Relaxed structures: LaZn2AlAs

The amount of Cd in LaZn2AlAs was varied, by putting it in place of one Zn atom (4-fold site) in cells of 20 and 10 atoms. In each cell the atoms and the lattice relaxed.

LaZn2AlAs (P4/nmm), relaxed in PBE (GPAW):
{"group": "P4/nmm", "origin": 2, "cell": {"a": 4.553, "c": 9.971}, "sites": [["Al", "2c", 0.25, 0.25, 0.874], ["As", "2b", 0.25, 0.75, 0.5], ["La", "2c", 0.25, 0.25, 0.2527], ["Zn", "2a", 0.25, 0.75, 0], ["Zn", "2c", 0.25, 0.25, 0.6261]]}

Cd substituting for Zn (4-fold site) in LaZn2AlAs (P4/nmm), 25% Cd, relaxed in PBE (GPAW):
10
Lattice="4.6065 0 0 0 4.6065 0 0 0 10.1262" pbc="T T T"
Cd 0 0 0
Zn 2.303 2.303 0
Al 2.303 0 1.39
La 0 2.303 2.666
Zn 2.303 0 3.855
As 0 0 5.063
As 2.303 2.303 5.063
Zn 0 2.303 6.271
La 2.303 0 7.46
Al 0 2.303 8.737
